Crystal record: FePdAl2 (P4/mmm)

The starting structure is a calculated one from the Open Quantum Materials Database.

Structure relaxed by PBEsol in the program VASP. Also run on that structure: r2SCAN (VASP) and BEEF-vdW (VASP). Relaxed separately: the machine-learned potential SevenNet-l3i5.

Computing times, on virtual CPUs of a shared Intel Xeon server
Method | k-points | One run
PBEsol (VASP) | 13×13×7 | not given
BEEF-vdW (VASP) | 13×13×7 | not given
r2SCAN (VASP) | 13×13×7 | not given
SevenNet-l3i5 | n/a | under 1 s on 1 CPU
PBEsol+DMFT (w2dynamics) | 12×12×6 | 4.4 min on 8 CPUs
One run is the wall time to compute the 4-atom cell from scratch, at fixed geometry with those k-points, plus any analysis of its bands, orbitals and charges, which differs between methods. DMFT's k-points and times are for primitive cells, which can have fewer atoms, and one run covers its bands and all the iterations of its loop.

The properties listed below are for a state with no moment on Fe. The Fermi velocity is from interpolated bands, which at times puts it 10 to 20% too low. BEEF-vdW is a GGA with nonlocal correlation for dispersion forces, fitted with surface chemistry in mind. The density of states is a broadened average over interpolated bands, and can be 20% or more from the value at the Fermi level itself.

Tetragonal, P4/mmm (No. 123), with a = 2.932 Å, c = 5.881 Å
Al 2h (1/2, 1/2, 0.224)
Fe 1a (0, 0, 0)
Pd 1b (0, 0, 1/2)

At 0 K, PBEsol finds no imaginary vibration at the zone centre.

Property | Method and value
Formation energy (eV/atom) | PBEsol gives −0.681, SevenNet-l3i5 gives −0.667
Volume per atom (Å³) | PBEsol gives 12.64, SevenNet-l3i5 gives 12.96
Bulk modulus (GPa) | SevenNet-l3i5 gives 228
Density of states at E_F (states/eV per atom) | PBEsol gives 0.29, r2SCAN gives 0.23, BEEF-vdW gives 0.26
Highest phonon at Γ (cm⁻¹) | PBEsol gives 427, SevenNet-l3i5 gives 390
Mean Fermi velocity (10⁵ m/s) | PBEsol gives 4.8, r2SCAN gives 5.9, BEEF-vdW gives 5.3

It has no band gap in PBEsol, and the states at the Fermi level are mainly Fe d. The force field EAM has no result, as it relaxes the parent to another structure. Dynamical mean-field theory (PBEsol+DMFT in w2dynamics; U = 6.6 eV and J = 0.82 eV on Fe d) describes the paramagnet at 600 K. Such results depend on U and J. The paramagnet is a Fermi liquid. It has a mass enhancement of 1.2 and no large unscreened d moment.